Relaxed structures from a DFT study of interstitial Ta in ZrO2 (P21/c)

They can include metastable forms and reference structures, such as a clean host or a free molecule. Learned potentials proposed many of the starting structures, and made any amorphous part.

A periodic cell (O48TaZr24, charge +1), relaxed in r2SCAN:
73
Lattice="6.0144 -5.2253 -5.2696 6.0144 5.2253 -5.2696 3.4302 0 10.5104" pbc="T T T"
O 8.571 0.84 -7.083
Zr 10.34 -0.171 -6.812
Zr 7.429 2.389 -6.409
Zr 7.116 -2.854 -6.134
O 8.99 -1.736 -6.044
O 10.951 1.264 -5.339
O 11.391 -1.277 -5.174
O 6.404 4.019 -5.238
O 6.188 -1.247 -5.095
O 8.083 1.788 -4.412
O 8.06 -3.441 -4.348
Zr 9.84 -2.402 -4.131
Zr 9.845 2.83 -4.137
Zr 6.936 0.224 -3.707
Zr 12.076 0.23 -3.728
O 8.647 -0.836 -3.471
O 5.349 -3.84 -2.66
O 5.15 1.422 -2.693
O 10.471 1.351 -2.735
O 5.935 3.919 -2.556
O 10.956 -1.355 -2.533
O 5.834 -1.314 -2.49
O 7.688 -4.359 -1.761
O 12.762 0.826 -1.782
O 7.591 0.856 -1.807
O 2.477 0.84 -1.691
Zr 14.546 -0.211 -1.554
Zr 4.292 -0.242 -1.473
Zr 9.393 -0.206 -1.53
Zr 6.519 -2.817 -1.062
Zr 6.464 2.428 -1.079
O 3.143 -1.792 -0.821
O 8.261 -1.742 -0.812
O 8.216 3.469 -0.834
O 4.882 1.269 -0.069
O 10.036 1.261 -0.125
O 5.441 -1.263 0.141
O 10.613 -1.278 0.088
O 7.224 1.745 0.83
O 7.258 -3.468 0.852
O 12.314 1.835 0.853
Zr 9.038 -2.437 1.106
Zr 8.965 2.829 1.089
Zr 6.092 0.204 1.54
Zr 11.189 0.258 1.482
Zr 0.91 0.212 1.593
O 13.009 -0.772 1.675
O 7.908 -0.854 1.828
O 2.689 -0.832 1.815
O 7.78 4.357 1.787
O 4.519 1.344 2.542
O 9.643 1.333 2.513
O 9.478 -3.911 2.614
Ta 12.38 -2.592 2.575
O 10.381 -1.409 2.703
O 5.003 -1.344 2.749
O 10.116 3.853 2.695
O 6.836 0.84 3.47
Zr 3.401 -0.226 3.747
Zr 8.54 -0.21 3.722
Zr 5.633 2.394 4.136
Zr 5.628 -2.816 4.159
O 7.391 -1.774 4.437
O 7.402 3.432 4.375
O 9.29 1.26 5.112
O 4.077 1.285 5.183
O 9.055 -4.022 5.28
O 4.51 -1.256 5.354
O 6.529 1.667 6.027
Zr 8.335 2.848 6.17
Zr 8.034 -2.368 6.435
Zr 5.12 0.204 6.845
O 6.895 -0.838 7.125

A periodic cell (O48TaZr24, charge +5), relaxed in r2SCAN:
73
Lattice="6.0144 -5.2253 -5.2696 6.0144 5.2253 -5.2696 3.4302 0 10.5104" pbc="T T T"
O 8.524 0.888 -7.028
Zr 10.261 -0.21 -6.785
Zr 7.342 -2.809 -6.361
Zr 7.344 2.455 -6.357
O 9.047 -1.728 -6.086
O 10.972 1.261 -5.342
O 11.377 -1.305 -5.199
O 6.186 -1.245 -5.155
O 6.282 3.997 -5.139
O 8.048 -3.466 -4.433
O 8.059 1.776 -4.426
Zr 9.753 -2.402 -4.195
Zr 9.738 2.805 -4.197
Zr 4.727 -2.419 -4.126
Zr 11.943 0.053 -3.773
Zr 6.884 0.231 -3.726
O 8.641 -0.838 -3.469
O 5.35 -3.858 -2.73
O 5.326 1.36 -2.745
O 10.556 1.404 -2.687
O 10.969 -1.343 -2.568
O 5.822 -1.338 -2.499
O 5.847 3.903 -2.523
O 12.847 1.13 -1.886
O 2.501 0.865 -1.808
O 7.644 0.852 -1.8
O 7.635 -4.374 -1.729
Zr 9.332 -0.256 -1.573
Zr 4.235 -0.189 -1.551
Zr 14.593 -0.164 -1.512
Zr 6.485 2.419 -1.157
Zr 6.455 -2.798 -1.124
O 3.121 -1.75 -0.82
O 8.273 -1.802 -0.818
O 8.271 3.434 -0.811
Zr 11.24 2.311 -0.668
O 4.871 1.272 -0.144
O 10.68 -1.228 0.033
O 9.859 1.155 0.058
O 5.49 -1.31 0.243
O 12.37 1.728 0.836
O 7.155 1.826 0.835
O 7.275 -3.422 0.912
Zr 9.316 -2.419 0.918
Zr 8.833 2.891 1.222
Zr 0.897 0.211 1.545
Zr 5.953 0.396 1.451
Zr 11.222 0.172 1.649
O 7.82 -0.948 1.773
O 2.719 -0.823 1.845
O 12.957 -0.849 1.825
O 7.731 4.455 1.835
Ta 6.765 -2.367 2.444
O 9.625 -3.812 2.49
O 4.463 1.343 2.508
O 9.608 1.391 2.582
O 10.118 -1.305 2.707
O 5.128 -1.403 2.8
O 10.078 3.941 2.762
O 6.853 0.866 3.377
Zr 3.303 -0.179 3.75
Zr 8.624 -0.082 3.775
Zr 5.733 2.406 4.106
O 7.351 -1.803 4.227
O 7.397 3.539 4.407
O 4.124 1.259 5.111
O 9.17 -3.927 5.15
O 9.203 1.314 5.169
O 4.466 -1.269 5.46
O 6.371 1.791 6.06
Zr 8.119 2.861 6.37
Zr 5.247 0.232 6.814
O 6.947 -0.871 6.998

A periodic cell (O48TaZr24, charge +2, atomic moments summing to 0.8 μB), relaxed in r2SCAN:
73
Lattice="6.0144 -5.2253 -5.2696 6.0144 5.2253 -5.2696 3.4302 0 10.5104" pbc="T T T"
O 8.47 0.845 -7.012
Zr 10.283 -0.211 -6.779
Zr 7.421 -2.821 -6.443
Zr 7.11 2.401 -6.173
O 9.149 -1.78 -6.145
O 10.881 1.297 -5.365
O 6.391 -1.179 -5.284
O 11.437 -1.232 -5.172
O 6.181 4.002 -5.153
O 8.064 -3.408 -4.452
O 8.048 1.823 -4.392
Zr 9.827 -2.365 -4.176
Zr 9.841 2.846 -4.164
Zr 12.078 0.224 -3.761
Zr 6.916 0.239 -3.723
O 8.685 -0.798 -3.503
O 10.512 1.377 -2.76
O 5.054 -3.735 -2.706
O 5.335 1.417 -2.715
O 5.891 -1.279 -2.593
O 10.996 -1.318 -2.56
O 5.804 3.948 -2.544
O 7.548 -4.35 -1.854
O 2.547 0.859 -1.849
O 7.656 0.884 -1.798
O 12.819 0.858 -1.811
Zr 9.386 -0.202 -1.568
Zr 14.523 -0.179 -1.583
Zr 4.334 -0.084 -1.554
Zr 6.448 -2.767 -1.114
Zr 6.505 2.454 -1.116
O 8.209 -1.751 -0.88
O 8.247 3.505 -0.871
O 3.015 -1.699 -0.827
O 4.929 1.312 -0.108
O 10.073 1.291 -0.13
O 10.516 -1.256 0.039
O 5.37 -1.235 0.06
O 7.196 -3.447 0.804
O 7.235 1.808 0.812
O 12.422 1.76 0.759
Zr 8.939 -2.397 1.047
Zr 8.996 2.825 1.046
Zr 11.11 0.14 1.483
Zr 0.922 0.234 1.515
Zr 6.058 0.258 1.499
O 2.625 -0.803 1.744
O 7.789 -0.826 1.729
O 12.897 -0.801 1.778
O 7.895 4.408 1.784
O 9.638 -3.891 2.477
O 9.556 1.336 2.522
O 4.448 1.375 2.492
O 10.109 -1.36 2.646
O 10.388 3.791 2.639
O 4.932 -1.32 2.691
O 6.758 0.853 3.434
Zr 3.366 -0.168 3.693
Zr 8.528 -0.18 3.653
Zr 5.602 -2.789 4.095
Zr 5.616 2.421 4.106
O 7.398 -1.767 4.324
O 7.379 3.463 4.381
O 9.261 -3.944 5.086
O 4.006 1.289 5.103
O 9.049 1.233 5.216
O 4.562 -1.24 5.297
Zr 8.329 -2.343 6.109
O 6.295 1.836 6.075
Zr 8.024 2.877 6.373
Zr 5.159 0.268 6.711
O 6.974 -0.786 6.943
Ta 6.44 -2.584 7.855

A periodic cell (O48TaZr24, charge +2, atomic moments summing to 0.7 μB), relaxed in r2SCAN:
73
Lattice="6.0144 -5.2253 -5.2696 6.0144 5.2253 -5.2696 3.4302 0 10.5104" pbc="T T T"
O 8.503 0.823 -7.076
Zr 10.253 -0.229 -6.836
Zr 7.36 -2.842 -6.436
Zr 7.37 2.397 -6.419
O 9.132 -1.806 -6.144
O 11.543 -1.225 -5.255
O 10.78 1.188 -5.281
O 6.36 -1.311 -5.156
O 6.232 3.923 -5.215
O 8.202 -3.603 -4.49
O 8.029 1.848 -4.445
Zr 10.056 -2.398 -4.342
Zr 9.767 2.849 -4.126
Zr 6.89 0.303 -3.805
Zr 12.074 0.194 -3.708
O 8.694 -0.759 -3.578
Ta 7.867 -2.524 -2.825
O 5.35 1.359 -2.775
O 5.296 -3.903 -2.688
O 10.499 1.372 -2.712
O 6.016 -1.338 -2.558
O 11.009 -1.32 -2.575
O 5.838 3.867 -2.582
O 7.694 -4.281 -1.854
O 2.542 0.84 -1.823
O 12.827 0.849 -1.808
O 7.71 0.86 -1.846
Zr 4.261 -0.204 -1.568
Zr 14.559 -0.235 -1.582
Zr 9.483 -0.118 -1.544
Zr 6.564 2.401 -1.167
Zr 6.245 -2.851 -0.861
O 3.12 -1.78 -0.859
O 8.206 -1.797 -0.941
O 8.281 3.487 -0.863
O 4.995 1.268 -0.176
O 10.097 1.288 -0.124
O 10.522 -1.263 0.052
O 5.342 -1.244 0.136
O 7.25 1.778 0.796
O 12.415 1.756 0.805
O 7.211 -3.465 0.864
Zr 9.008 -2.422 1.076
Zr 8.995 2.839 1.081
Zr 0.817 0.089 1.489
Zr 6.106 0.227 1.511
Zr 11.223 0.219 1.49
O 7.827 -0.863 1.728
O 12.954 -0.868 1.747
O 2.602 -0.856 1.824
O 7.819 4.371 1.778
O 9.663 -3.889 2.477
O 9.641 1.342 2.475
O 4.487 1.359 2.479
O 10.135 -1.371 2.691
O 4.975 -1.33 2.733
O 10.152 3.88 2.698
O 6.811 0.842 3.424
Zr 3.449 -0.232 3.722
Zr 8.567 -0.222 3.678
Zr 5.628 2.394 4.118
Zr 5.672 -2.809 4.15
O 7.435 -1.768 4.403
O 7.354 3.461 4.388
O 9.241 -3.981 5.122
O 9.191 1.246 5.089
O 4.038 1.265 5.12
O 4.586 -1.265 5.354
O 6.355 1.743 6.044
Zr 8.152 -2.432 6.321
Zr 8.079 2.808 6.309
Zr 5.229 0.194 6.759
O 7.029 -0.858 7.04

A periodic cell (O48TaZr24, charge +4, atomic moments summing to 0.8 μB), relaxed in r2SCAN:
73
Lattice="6.0144 -5.2253 -5.2696 6.0144 5.2253 -5.2696 3.4302 0 10.5104" pbc="T T T"
O 8.496 0.891 -7.071
Zr 10.224 -0.146 -6.825
Zr 7.349 -2.84 -6.37
Zr 7.351 2.433 -6.361
O 9.066 -1.723 -6.124
O 10.953 1.367 -5.387
O 6.223 -1.261 -5.175
O 11.39 -1.188 -5.226
O 6.278 3.967 -5.162
O 8.043 -3.418 -4.431
O 8.067 1.782 -4.373
Zr 9.784 -2.369 -4.239
Zr 9.742 2.796 -4.165
Zr 6.858 0.191 -3.772
Zr 12.178 0.265 -3.824
O 8.689 -0.79 -3.48
O 5.303 -3.863 -2.767
O 10.544 1.353 -2.765
O 11.143 -1.415 -2.654
O 5.339 1.373 -2.744
O 5.84 -1.35 -2.581
O 5.788 3.933 -2.57
O 7.59 -4.396 -1.777
Zr 9.742 -0.275 -1.787
O 2.515 0.844 -1.801
O 7.56 0.836 -1.758
O 12.783 0.812 -1.827
Zr 4.258 -0.168 -1.571
Zr 14.556 -0.221 -1.533
Zr 6.459 -2.84 -1.171
Zr 6.336 2.57 -1.147
O 8.298 -1.721 -0.887
O 3.199 -1.753 -0.784
O 8.157 3.412 -0.828
O 4.826 1.339 -0.078
O 10.622 -1.329 0.047
O 5.791 -1.011 -0.002
Ta 7.717 0.002 -0.019
O 9.668 1.026 -0.039
O 7.286 -3.398 0.799
O 12.247 1.764 0.755
O 7.152 1.727 0.856
Zr 9.108 -2.558 1.116
Zr 8.985 2.847 1.138
Zr 0.889 0.232 1.501
Zr 11.187 0.178 1.537
O 7.889 -0.82 1.724
O 7.856 4.406 1.746
O 2.658 -0.806 1.799
O 12.93 -0.833 1.769
Zr 5.705 0.287 1.759
O 9.657 -3.923 2.538
O 9.606 1.358 2.547
O 4.302 1.425 2.625
O 10.106 -1.364 2.713
O 4.902 -1.344 2.731
O 10.143 3.873 2.734
O 6.755 0.799 3.45
Zr 8.587 -0.182 3.741
Zr 3.267 -0.255 3.792
Zr 5.7 -2.787 4.134
Zr 5.663 2.38 4.209
O 7.377 -1.772 4.34
O 7.404 3.428 4.399
O 9.167 -3.957 5.131
O 9.222 1.271 5.143
O 4.054 1.2 5.196
O 4.492 -1.356 5.353
O 6.377 1.732 6.094
Zr 8.091 -2.424 6.327
Zr 8.095 2.849 6.338
Zr 5.221 0.156 6.793
O 6.95 -0.88 7.04

A periodic cell (O48TaZr24, charge +5), relaxed in HSE06:
73
Lattice="6.0144 -5.2253 -5.2696 6.0144 5.2253 -5.2696 3.4302 0 10.5104" pbc="T T T"
O 8.527 0.891 -7.17
Zr 10.161 -0.273 -6.866
O 9.094 -1.772 -6.102
O 11.491 -1.259 -5.257
O 10.76 1.167 -5.3
O 6.174 3.853 -5.225
O 6.458 -1.53 -4.782
O 8.023 1.764 -4.523
O 8.147 -3.481 -4.427
Zr 10.129 -2.435 -4.367
Zr 9.675 2.854 -4.096
Zr 6.803 0.391 -3.827
Zr 12.059 0.157 -3.668
O 8.649 -0.981 -3.51
Ta 7.489 -2.378 -2.993
O 5.474 -3.753 -2.809
O 5.318 1.363 -2.815
O 10.461 1.361 -2.744
O 10.951 -1.316 -2.599
O 5.773 3.911 -2.593
O 5.92 -1.343 -2.395
O 7.684 -4.075 -1.989
O 7.717 0.922 -1.967
O 12.81 0.888 -1.857
O 2.486 0.879 -1.823
Zr 4.145 -0.206 -1.555
Zr 14.52 -0.246 -1.594
Zr 9.427 -0.131 -1.549
Zr 6.567 2.413 -1.196
O 8.133 -1.802 -1.14
O 8.21 3.568 -0.875
O 3.045 -1.755 -0.824
Zr 6.149 -2.871 -0.694
O 4.958 1.256 -0.204
O 10.052 1.289 -0.171
O 10.428 -1.267 0.053
O 5.269 -1.29 0.181
O 12.341 1.724 0.725
O 7.226 1.754 0.711
O 7.222 -3.521 0.807
Zr 8.955 2.853 1.038
Zr 8.998 -2.441 1.072
Zr 0.764 0.017 1.442
Zr 6.06 0.229 1.472
Zr 11.155 0.218 1.466
O 7.764 -0.89 1.661
O 12.886 -0.884 1.758
O 2.54 -0.836 1.82
O 7.763 4.335 1.796
O 9.634 -3.874 2.448
O 9.611 1.349 2.432
O 4.475 1.385 2.433
O 4.893 -1.304 2.735
O 10.1 3.886 2.681
O 10.062 -1.345 2.753
O 6.765 0.885 3.334
Zr 8.446 -0.163 3.563
Zr 3.392 -0.172 3.702
Zr 10.755 2.391 4.046
Zr 5.604 -2.8 4.099
Zr 10.731 -2.846 4.081
Zr 5.577 2.405 4.1
O 7.442 -1.739 4.4
O 7.277 3.485 4.398
O 9.168 1.159 5.043
O 9.255 -4.038 5.086
O 3.995 1.288 5.094
O 4.529 -1.251 5.329
O 6.313 1.709 5.99
Zr 7.958 -2.429 6.286
Zr 7.981 2.808 6.275
Zr 5.161 0.193 6.739
O 6.955 -0.864 7.067

A periodic cell (O48TaZr24, charge +4, net moment 1 μB), relaxed in HSE06:
73
Lattice="6.0144 -5.2253 -5.2696 6.0144 5.2253 -5.2696 3.4302 0 10.5104" pbc="T T T"
O 8.532 0.899 -7.176
Zr 10.178 -0.251 -6.85
O 9.089 -1.752 -6.098
O 10.777 1.166 -5.32
O 11.48 -1.264 -5.244
O 6.174 3.847 -5.218
O 6.454 -1.533 -4.8
O 8.042 1.748 -4.532
O 8.156 -3.532 -4.445
Zr 10.088 -2.42 -4.346
Zr 9.719 2.827 -4.128
Zr 6.818 0.378 -3.811
Zr 12.057 0.177 -3.692
O 8.638 -0.966 -3.481
Ta 7.429 -2.409 -2.979
O 5.502 -3.718 -2.818
O 5.32 1.391 -2.813
O 10.462 1.351 -2.745
O 10.951 -1.32 -2.594
O 5.774 3.93 -2.582
O 5.867 -1.26 -2.432
O 7.705 -4.167 -1.986
O 7.709 0.93 -1.95
O 2.489 0.894 -1.839
O 12.802 0.877 -1.849
Zr 4.153 -0.205 -1.554
Zr 14.516 -0.247 -1.592
Zr 9.413 -0.149 -1.555
Zr 6.55 2.42 -1.188
O 8.127 -1.803 -1.101
O 8.207 3.558 -0.864
Zr 6.22 -2.843 -0.756
O 3.033 -1.743 -0.834
O 4.944 1.272 -0.202
O 10.055 1.285 -0.169
O 10.433 -1.271 0.053
O 5.263 -1.265 0.166
O 7.225 1.749 0.714
O 12.347 1.722 0.726
O 7.222 -3.508 0.843
Zr 8.95 2.852 1.038
Zr 8.982 -2.444 1.073
Zr 0.808 0.024 1.442
Zr 6.05 0.23 1.466
Zr 11.159 0.217 1.467
O 7.77 -0.874 1.664
O 2.554 -0.898 1.812
O 12.891 -0.879 1.759
O 7.758 4.335 1.793
O 9.613 1.348 2.434
O 4.478 1.379 2.434
O 9.628 -3.874 2.451
O 4.908 -1.316 2.73
O 10.093 3.886 2.685
O 10.064 -1.344 2.753
O 6.768 0.888 3.336
Zr 8.448 -0.165 3.567
Zr 3.379 -0.185 3.687
Zr 5.601 -2.81 4.099
Zr 10.736 -2.848 4.09
Zr 5.576 2.4 4.103
Zr 10.759 2.39 4.054
O 7.435 -1.738 4.397
O 7.28 3.482 4.4
O 9.176 1.152 5.048
O 9.252 -4.043 5.08
O 3.997 1.282 5.092
O 4.524 -1.257 5.332
O 6.315 1.71 5.99
Zr 7.958 -2.406 6.289
Zr 7.984 2.817 6.284
Zr 5.152 0.198 6.739
O 6.923 -0.863 7.062

A periodic cell (O48TaZr24, charge +3), relaxed in HSE06:
73
Lattice="6.0144 -5.2253 -5.2696 6.0144 5.2253 -5.2696 3.4302 0 10.5104" pbc="T T T"
O 8.469 0.864 -7.04
Zr 10.275 -0.2 -6.779
Zr 7.435 -2.832 -6.433
Zr 7.073 2.373 -6.195
O 9.139 -1.76 -6.136
O 10.903 1.296 -5.362
O 6.392 -1.175 -5.27
O 11.426 -1.224 -5.167
O 6.191 3.988 -5.174
O 8.08 -3.421 -4.47
O 8.059 1.831 -4.451
Zr 9.827 -2.357 -4.176
Zr 9.867 2.836 -4.166
Zr 12.077 0.215 -3.75
Zr 6.937 0.259 -3.718
O 8.672 -0.804 -3.49
O 10.523 1.379 -2.768
O 5.014 -3.689 -2.691
O 5.35 1.434 -2.726
O 5.858 -1.26 -2.573
O 10.978 -1.317 -2.551
O 5.783 3.974 -2.549
O 7.549 -4.332 -1.884
O 2.565 0.858 -1.846
O 7.665 0.913 -1.828
O 12.814 0.872 -1.79
Zr 9.372 -0.204 -1.571
Zr 14.502 -0.165 -1.579
Zr 4.371 -0.011 -1.536
Zr 6.457 -2.765 -1.102
Zr 6.518 2.484 -1.116
O 3.163 -1.742 -0.917
O 8.194 -1.739 -0.856
O 8.238 3.529 -0.86
O 10.069 1.267 -0.152
O 4.949 1.342 -0.112
O 10.496 -1.285 0.044
O 5.374 -1.211 0.084
O 7.204 -3.469 0.794
O 7.249 1.798 0.789
O 12.276 1.807 0.85
Zr 8.926 -2.426 1.048
Zr 8.988 2.823 1.035
Zr 11.073 0.072 1.468
Zr 0.944 0.22 1.508
Zr 6.072 0.261 1.504
O 2.629 -0.819 1.725
O 7.781 -0.852 1.757
O 12.88 -0.799 1.772
O 7.892 4.391 1.813
O 9.661 -3.916 2.481
O 9.583 1.318 2.506
O 4.465 1.374 2.484
O 10.416 3.752 2.627
O 10.094 -1.377 2.656
O 4.921 -1.321 2.701
O 6.77 0.858 3.423
Zr 8.507 -0.202 3.648
Zr 3.367 -0.159 3.683
Zr 5.578 -2.78 4.098
Zr 5.617 2.414 4.108
O 7.388 -1.778 4.377
O 7.368 3.473 4.397
O 9.254 -3.935 5.106
O 4.016 1.281 5.099
O 9.056 1.234 5.2
O 4.54 -1.239 5.294
Zr 8.375 -2.315 6.121
O 6.304 1.816 6.066
Zr 8.007 2.888 6.364
Zr 5.168 0.256 6.711
O 6.973 -0.815 6.969
Ta 6.435 -2.588 7.859

A periodic cell (O48TaZr24, charge +2, net moment 1 μB), relaxed in HSE06:
73
Lattice="6.0144 -5.2253 -5.2696 6.0144 5.2253 -5.2696 3.4302 0 10.5104" pbc="T T T"
O 8.553 0.954 -7.098
Zr 10.248 -0.166 -6.779
Zr 7.363 -2.775 -6.359
Zr 7.35 2.416 -6.347
O 9.062 -1.656 -6.034
O 10.974 1.334 -5.374
O 6.278 -1.249 -5.186
O 11.436 -1.182 -5.137
O 6.216 3.951 -5.114
O 8.167 1.69 -4.503
O 8.093 -3.391 -4.385
Zr 9.892 -2.235 -4.161
Zr 9.895 2.694 -4.123
Zr 6.997 0.22 -3.79
Zr 12.168 0.227 -3.721
Zr 6.8 -5.037 -3.644
O 8.717 -0.805 -3.417
O 5.461 1.362 -2.82
O 5.299 -3.863 -2.716
O 10.572 1.267 -2.72
O 5.977 -1.421 -2.6
O 10.991 -1.453 -2.485
O 5.786 3.89 -2.473
O 7.678 -4.371 -1.81
Zr 4.47 -0.208 -1.809
O 7.706 0.897 -1.821
O 12.892 0.876 -1.822
O 2.617 0.84 -1.593
Zr 9.415 -0.205 -1.497
Zr 14.602 -0.206 -1.521
Zr 6.559 -2.861 -1.12
Zr 6.535 2.419 -1.107
O 8.222 -1.712 -0.777
O 8.233 3.509 -0.777
O 3.007 -1.593 -0.702
O 4.88 1.407 -0.211
O 10.088 1.285 -0.11
O 10.557 -1.254 0.138
O 5.228 -1.104 0.133
Ta 3.271 0.191 0.387
O 7.278 -3.471 0.817
O 12.427 1.733 0.783
O 7.242 1.753 0.802
Zr 9.01 -2.385 1.109
Zr 8.996 2.826 1.112
Zr 6.151 0.224 1.539
Zr 11.229 0.25 1.535
O 7.808 -0.875 1.832
O 12.94 -0.856 1.837
O 2.546 -1.041 1.88
O 7.833 4.341 1.856
O 4.248 1.095 2.179
O 9.736 -3.879 2.515
O 9.632 1.356 2.511
O 10.114 -1.326 2.748
O 4.947 -1.406 2.775
O 10.156 3.898 2.755
O 6.718 0.886 3.442
Zr 8.551 -0.2 3.736
Zr 3.421 -0.255 3.77
Zr 5.67 -2.849 4.167
Zr 5.694 2.452 4.267
O 7.384 -1.735 4.422
O 7.369 3.506 4.494
O 9.233 -3.934 5.137
O 4.093 1.273 5.104
O 9.223 1.286 5.114
O 4.546 -1.256 5.405
O 6.386 1.748 6.165
Zr 8.154 -2.433 6.296
Zr 8.118 2.856 6.385
Zr 5.206 0.179 6.793
O 6.954 -0.894 7.007

A periodic cell (O48TaZr24, charge +1), relaxed in HSE06:
73
Lattice="6.0144 -5.2253 -5.2696 6.0144 5.2253 -5.2696 3.4302 0 10.5104" pbc="T T T"
O 8.587 0.962 -7.179
Zr 10.261 -0.188 -6.834
Zr 7.431 -2.829 -6.441
Zr 7.352 2.403 -6.423
O 9.083 -1.656 -6.052
O 10.904 1.249 -5.37
O 11.444 -1.271 -5.177
O 6.175 3.938 -5.228
O 6.224 -1.225 -5.094
O 8.134 1.693 -4.558
Zr 9.952 -2.451 -4.245
Zr 9.828 2.814 -4.173
Zr 6.866 0.349 -3.775
Zr 12.078 0.203 -3.746
Ta 7.06 -2.592 -3.623
O 8.515 -1.055 -3.467
O 5.448 -3.813 -2.757
O 10.502 1.324 -2.781
O 5.345 1.391 -2.796
O 10.922 -1.334 -2.554
O 5.79 -1.273 -2.497
O 5.793 3.89 -2.538
O 7.823 -4.071 -2.092
O 2.59 0.986 -1.985
O 12.865 0.945 -1.892
O 7.738 0.968 -1.938
Zr 14.542 -0.202 -1.573
Zr 4.205 -0.19 -1.547
Zr 9.381 -0.228 -1.54
Zr 6.532 2.416 -1.139
Zr 6.428 -2.799 -0.988
O 3.003 -1.642 -0.765
O 8.149 3.643 -0.752
O 8.138 -1.619 -0.743
O 5.007 1.281 -0.183
O 10.027 1.266 -0.178
O 5.345 -1.27 0.147
O 10.517 -1.275 0.079
O 2.391 1.428 0.582
O 7.312 -3.6 0.74
O 7.3 1.697 0.73
O 12.355 1.651 0.687
Zr 8.973 -2.388 1.075
Zr 8.966 2.853 1.076
Zr 0.933 0.009 1.506
Zr 6.107 0.214 1.499
Zr 11.178 0.209 1.484
O 12.897 -0.901 1.818
O 2.586 -1.058 1.944
O 7.761 -0.939 1.85
O 7.742 4.284 1.892
O 9.621 -3.888 2.497
O 4.564 1.328 2.461
O 9.648 1.347 2.467
O 4.945 -1.328 2.743
O 10.107 -1.33 2.713
O 10.097 3.907 2.708
O 6.874 0.934 3.366
Zr 3.388 -0.188 3.696
Zr 8.528 -0.218 3.706
Zr 5.578 -2.838 4.104
Zr 5.635 2.396 4.109
O 7.277 -1.672 4.434
O 7.278 3.569 4.451
O 4.048 1.292 5.099
O 9.205 1.302 5.083
O 9.385 -3.816 5.264
O 4.506 -1.271 5.348
O 6.387 1.702 5.965
Zr 7.903 -2.337 6.302
Zr 8.039 2.846 6.306
Zr 5.154 0.241 6.739
O 6.816 -0.877 7.122

A periodic cell (O48TaZr24, charge +5), relaxed in DD-RSH-CAM:
73
Lattice="6.0144 -5.2253 -5.2696 6.0144 5.2253 -5.2696 3.4302 0 10.5104" pbc="T T T"
O 8.551 0.924 -7.201
Zr 10.148 -0.278 -6.859
O 9.08 -1.754 -6.079
O 10.779 1.166 -5.313
O 11.478 -1.267 -5.246
O 6.153 3.841 -5.211
O 6.449 -1.542 -4.756
O 8.048 1.742 -4.552
O 8.15 -3.486 -4.433
Zr 10.122 -2.438 -4.364
Zr 9.672 2.857 -4.094
Zr 6.811 0.401 -3.83
Zr 12.063 0.155 -3.666
O 8.64 -0.994 -3.496
Ta 7.467 -2.382 -2.999
O 5.505 -3.739 -2.843
O 5.333 1.371 -2.826
O 10.475 1.356 -2.753
O 10.94 -1.313 -2.591
O 5.756 3.932 -2.583
O 5.912 -1.335 -2.374
O 7.689 -4.064 -1.999
O 7.735 0.952 -1.996
O 12.829 0.912 -1.887
O 2.508 0.905 -1.848
Zr 14.514 -0.253 -1.591
Zr 4.139 -0.207 -1.549
Zr 9.421 -0.13 -1.547
Zr 6.567 2.414 -1.195
O 8.12 -1.79 -1.138
O 3.019 -1.717 -0.79
O 8.19 3.589 -0.846
Zr 6.163 -2.861 -0.679
O 4.962 1.259 -0.208
O 10.071 1.292 -0.184
O 10.41 -1.267 0.064
O 5.261 -1.298 0.195
O 7.248 1.723 0.675
O 12.365 1.692 0.69
O 7.241 -3.54 0.792
Zr 8.952 2.853 1.038
Zr 8.998 -2.441 1.078
Zr 0.765 0.015 1.435
Zr 6.061 0.235 1.465
Zr 11.161 0.223 1.461
O 7.747 -0.911 1.68
O 12.856 -0.921 1.791
O 7.742 4.301 1.823
O 2.519 -0.862 1.85
O 9.654 -3.873 2.432
O 9.627 1.345 2.418
O 4.493 1.383 2.426
O 4.875 -1.303 2.749
O 10.085 3.889 2.693
O 10.047 -1.346 2.769
O 6.788 0.922 3.295
Zr 8.44 -0.158 3.555
Zr 3.383 -0.176 3.707
Zr 10.76 2.391 4.046
Zr 10.738 -2.851 4.082
Zr 5.607 -2.805 4.093
Zr 5.582 2.401 4.098
O 7.43 -1.71 4.424
O 7.253 3.514 4.431
O 9.194 1.149 5.028
O 9.275 -4.046 5.06
O 4.008 1.293 5.083
O 4.514 -1.252 5.343
O 6.336 1.671 5.956
Zr 7.951 -2.426 6.288
Zr 7.968 2.811 6.281
Zr 5.164 0.193 6.738
O 6.935 -0.894 7.1
